Relaxed structures: Sr4PbS5

In Sr4PbS5, every Pb atom was replaced by Ge, Sn or Ba. Each began in the structure of Sr4PbS5, and the atoms and the lattice relaxed within its symmetry.

Sr4PbS5 (I4/mmm), relaxed in LDA (Quantum ESPRESSO):
{"group": "I4/mmm", "cell": {"a": 4.163, "c": 29.469}, "sites": [["Pb", "2a", 0, 0, 0], ["S", "2b", 0, 0, 0.5], ["S", "4e", 0, 0, 0.1002], ["S", "4e", 0, 0, 0.3002], ["Sr", "4e", 0, 0, 0.2001], ["Sr", "4e", 0, 0, 0.4009]]}

Sr4GeS5 (I4/mmm), unstable to distortion according to a learned potential, relaxed in PBEsol (our DFT code):
{"group": "I4/mmm", "cell": {"a": 4.154, "c": 29.33}, "sites": [["Ge", "2a", 0, 0, 0], ["S", "2b", 0, 0, 0.5], ["S", "4e", 0, 0, 0.0952], ["S", "4e", 0, 0, 0.3007], ["Sr", "4e", 0, 0, 0.1987], ["Sr", "4e", 0, 0, 0.4032]]}

Sr4GeS5 (I4/mmm), unstable to distortion according to a learned potential, relaxed in WC (SIESTA):
{"group": "I4/mmm", "cell": {"a": 4.171, "c": 29.472}, "sites": [["Ge", "2a", 0, 0, 0], ["S", "2b", 0, 0, 0.5], ["S", "4e", 0, 0, 0.0957], ["S", "4e", 0, 0, 0.3007], ["Sr", "4e", 0, 0, 0.1988], ["Sr", "4e", 0, 0, 0.4031]]}

Sr4SnS5 (I4/mmm), unstable to distortion according to a learned potential, relaxed in PBEsol (our DFT code):
{"group": "I4/mmm", "cell": {"a": 4.193, "c": 29.693}, "sites": [["S", "2b", 0, 0, 0.5], ["S", "4e", 0, 0, 0.0988], ["S", "4e", 0, 0, 0.3004], ["Sn", "2a", 0, 0, 0], ["Sr", "4e", 0, 0, 0.1998], ["Sr", "4e", 0, 0, 0.4016]]}

Sr4SnS5 (I4/mmm), unstable to distortion according to a learned potential, relaxed in WC (SIESTA):
{"group": "I4/mmm", "cell": {"a": 4.209, "c": 29.818}, "sites": [["S", "2b", 0, 0, 0.5], ["S", "4e", 0, 0, 0.099], ["S", "4e", 0, 0, 0.3004], ["Sn", "2a", 0, 0, 0], ["Sr", "4e", 0, 0, 0.1998], ["Sr", "4e", 0, 0, 0.4015]]}

Sr4BaS5 (I4/mmm), held on the lattice of Sr4PbS5, relaxed in r2SCAN (our DFT code):
{"group": "I4/mmm", "cell": {"a": 4.263, "c": 30.175}, "sites": [["Ba", "2a", 0, 0, 0], ["S", "2b", 0, 0, 0.5], ["S", "4e", 0, 0, 0.1032], ["S", "4e", 0, 0, 0.2995], ["Sr", "4e", 0, 0, 0.2011], ["Sr", "4e", 0, 0, 0.398]]}

Sr4BaS5 (I4/mmm), held on the lattice of Sr4PbS5, relaxed in PBEsol (our DFT code):
{"group": "I4/mmm", "cell": {"a": 4.211, "c": 29.81}, "sites": [["Ba", "2a", 0, 0, 0], ["S", "2b", 0, 0, 0.5], ["S", "4e", 0, 0, 0.1031], ["S", "4e", 0, 0, 0.2996], ["Sr", "4e", 0, 0, 0.201], ["Sr", "4e", 0, 0, 0.3981]]}

Sr4BaS5 (I4/mmm), held on the lattice of Sr4PbS5, relaxed in WC (SIESTA):
{"group": "I4/mmm", "cell": {"a": 4.227, "c": 29.928}, "sites": [["Ba", "2a", 0, 0, 0], ["S", "2b", 0, 0, 0.5], ["S", "4e", 0, 0, 0.1031], ["S", "4e", 0, 0, 0.2996], ["Sr", "4e", 0, 0, 0.201], ["Sr", "4e", 0, 0, 0.3981]]}
